Relaxed structures: Mo3RuIrPt

One point defect at a time was put into Mo3RuIrPt: Ru vacancy (site 2 of 2); Mo-on-Ir antisite (site 1 of 2); Ru-on-Pt antisite (site 1 of 2). The perfect cell has 36 atoms. Its lattice was held, and the atoms relaxed.

Mo3RuIrPt (Amm2), relaxed in PBEsol (VASP):
{"group": "Amm2", "cell": {"a": 8.883, "b": 2.749, "c": 14.35}, "sites": [["Ir", "2a", 0, 0, 0.8918], ["Ir", "2b", 0.5, 0, 0.5519], ["Mo", "4c", 0.25, 0, 0.4449], ["Mo", "4c", 0.25, 0, 0.1096], ["Mo", "4c", 0.2501, 0, 0.7794], ["Pt", "2a", 0, 0, 0.2215], ["Pt", "2b", 0.5, 0, 0.2236], ["Ru", "2a", 0, 0, 0.5526], ["Ru", "2b", 0.5, 0, 0.8908]]}

A neutral Ru vacancy (site 2 of 2) in Mo3RuIrPt (Amm2), 36-atom cell, relaxed in r2SCAN (VASP):
{"group": "Amm2", "cell": {"a": 8.943, "b": 8.29, "c": 14.444}, "sites": [["Ir", "2a", 0, 0, 0.2256], ["Ir", "2b", 0.5, 0, 0.885], ["Ir", "4d", 0, 0.1652, 0.7245], ["Ir", "4e", 0.5, 0.1681, 0.3851], ["Mo", "4c", 0.2432, 0, 0.7811], ["Mo", "4c", 0.2497, 0, 0.1128], ["Mo", "4c", 0.2527, 0, 0.4434], ["Mo", "8f", 0.2457, 0.1644, 0.9418], ["Mo", "8f", 0.2494, 0.1661, 0.2778], ["Mo", "8f", 0.2513, 0.1663, 0.6131], ["Pt", "2a", 0, 0, 0.5557], ["Pt", "2b", 0.5, 0, 0.5573], ["Pt", "4d", 0, 0.166, 0.0531], ["Pt", "4e", 0.5, 0.1662, 0.0559], ["Ru", "2b", 0.5, 0, 0.2245], ["Ru", "4d", 0, 0.1596, 0.3867], ["Ru", "4e", 0.5, 0.1646, 0.7249]]}

A neutral Ru vacancy (site 2 of 2) in Mo3RuIrPt (Amm2), 36-atom cell, relaxed in PBEsol (VASP):
{"group": "Amm2", "cell": {"a": 8.883, "b": 8.246, "c": 14.35}, "sites": [["Ir", "2a", 0, 0, 0.2255], ["Ir", "2b", 0.5, 0, 0.8852], ["Ir", "4d", 0, 0.1651, 0.7246], ["Ir", "4e", 0.5, 0.1681, 0.3853], ["Mo", "4c", 0.2443, 0, 0.7807], ["Mo", "4c", 0.2498, 0, 0.1127], ["Mo", "4c", 0.2524, 0, 0.4434], ["Mo", "8f", 0.2457, 0.1643, 0.9419], ["Mo", "8f", 0.2495, 0.1661, 0.2778], ["Mo", "8f", 0.2511, 0.1664, 0.6129], ["Pt", "2a", 0, 0, 0.5556], ["Pt", "2b", 0.5, 0, 0.5572], ["Pt", "4d", 0, 0.166, 0.0534], ["Pt", "4e", 0.5, 0.1664, 0.056], ["Ru", "2b", 0.5, 0, 0.2244], ["Ru", "4d", 0, 0.1599, 0.3869], ["Ru", "4e", 0.5, 0.1647, 0.7248]]}

A neutral Mo-on-Ir antisite (site 1 of 2) in Mo3RuIrPt (Amm2), 36-atom cell, relaxed in r2SCAN (VASP):
{"group": "Amm2", "cell": {"a": 8.943, "b": 8.29, "c": 14.444}, "sites": [["Ir", "2b", 0.5, 0, 0.8851], ["Ir", "4d", 0, 0.1685, 0.7245], ["Ir", "4e", 0.5, 0.1667, 0.3856], ["Mo", "2a", 0, 0, 0.2248], ["Mo", "4c", 0.2477, 0, 0.442], ["Mo", "4c", 0.2483, 0, 0.7789], ["Mo", "4c", 0.2523, 0, 0.1123], ["Mo", "8f", 0.2495, 0.1671, 0.6134], ["Mo", "8f", 0.2499, 0.1671, 0.9428], ["Mo", "8f", 0.2525, 0.1669, 0.2778], ["Pt", "2a", 0, 0, 0.5545], ["Pt", "2b", 0.5, 0, 0.5571], ["Pt", "4d", 0, 0.1662, 0.0563], ["Pt", "4e", 0.5, 0.1674, 0.0569], ["Ru", "2a", 0, 0, 0.8854], ["Ru", "2b", 0.5, 0, 0.224], ["Ru", "4d", 0, 0.1654, 0.3857], ["Ru", "4e", 0.5, 0.166, 0.7245]]}

A neutral Mo-on-Ir antisite (site 1 of 2) in Mo3RuIrPt (Amm2), 36-atom cell, relaxed in PBEsol (VASP):
{"group": "Amm2", "cell": {"a": 8.883, "b": 8.246, "c": 14.35}, "sites": [["Ir", "2b", 0.5, 0, 0.8853], ["Ir", "4d", 0, 0.1684, 0.7245], ["Ir", "4e", 0.5, 0.1666, 0.3858], ["Mo", "2a", 0, 0, 0.2246], ["Mo", "4c", 0.248, 0, 0.4422], ["Mo", "4c", 0.2487, 0, 0.7787], ["Mo", "4c", 0.2523, 0, 0.1122], ["Mo", "8f", 0.2495, 0.1672, 0.6133], ["Mo", "8f", 0.2496, 0.1671, 0.9429], ["Mo", "8f", 0.2526, 0.1669, 0.2778], ["Pt", "2a", 0, 0, 0.5545], ["Pt", "2b", 0.5, 0, 0.557], ["Pt", "4d", 0, 0.1662, 0.0562], ["Pt", "4e", 0.5, 0.1674, 0.0568], ["Ru", "2a", 0, 0, 0.8858], ["Ru", "2b", 0.5, 0, 0.2239], ["Ru", "4d", 0, 0.1655, 0.3859], ["Ru", "4e", 0.5, 0.166, 0.7243]]}

A neutral Ru-on-Pt antisite (site 1 of 2) in Mo3RuIrPt (Amm2), 36-atom cell, relaxed in r2SCAN (VASP):
{"group": "Amm2", "cell": {"a": 8.943, "b": 8.29, "c": 14.444}, "sites": [["Ir", "2a", 0, 0, 0.892], ["Ir", "2b", 0.5, 0, 0.5517], ["Ir", "4d", 0, 0.1647, 0.3903], ["Ir", "4e", 0.5, 0.1669, 0.0518], ["Mo", "4c", 0.2497, 0, 0.1102], ["Mo", "4c", 0.2499, 0, 0.7795], ["Mo", "4c", 0.25, 0, 0.4444], ["Mo", "8f", 0.2489, 0.1652, 0.279], ["Mo", "8f", 0.249, 0.1668, 0.945], ["Mo", "8f", 0.2499, 0.1673, 0.6095], ["Pt", "2b", 0.5, 0, 0.2237], ["Pt", "4d", 0, 0.1691, 0.721], ["Pt", "4e", 0.5, 0.1668, 0.7236], ["Ru", "2a", 0, 0, 0.2217], ["Ru", "2a", 0, 0, 0.5529], ["Ru", "2b", 0.5, 0, 0.8912], ["Ru", "4d", 0, 0.165, 0.0545], ["Ru", "4e", 0.5, 0.1667, 0.3911]]}

A neutral Ru-on-Pt antisite (site 1 of 2) in Mo3RuIrPt (Amm2), 36-atom cell, relaxed in PBEsol (VASP):
{"group": "Amm2", "cell": {"a": 8.883, "b": 8.246, "c": 14.35}, "sites": [["Ir", "2a", 0, 0, 0.8918], ["Ir", "2b", 0.5, 0, 0.5519], ["Ir", "4d", 0, 0.1649, 0.3903], ["Ir", "4e", 0.5, 0.1668, 0.052], ["Mo", "4c", 0.2494, 0, 0.1103], ["Mo", "4c", 0.2498, 0, 0.7793], ["Mo", "4c", 0.2502, 0, 0.4444], ["Mo", "8f", 0.2489, 0.1653, 0.2789], ["Mo", "8f", 0.2493, 0.1668, 0.9449], ["Mo", "8f", 0.2498, 0.1673, 0.6096], ["Pt", "2b", 0.5, 0, 0.2236], ["Pt", "4d", 0, 0.169, 0.7211], ["Pt", "4e", 0.5, 0.1668, 0.7235], ["Ru", "2a", 0, 0, 0.2218], ["Ru", "2a", 0, 0, 0.5531], ["Ru", "2b", 0.5, 0, 0.891], ["Ru", "4d", 0, 0.1651, 0.0546], ["Ru", "4e", 0.5, 0.1667, 0.391]]}
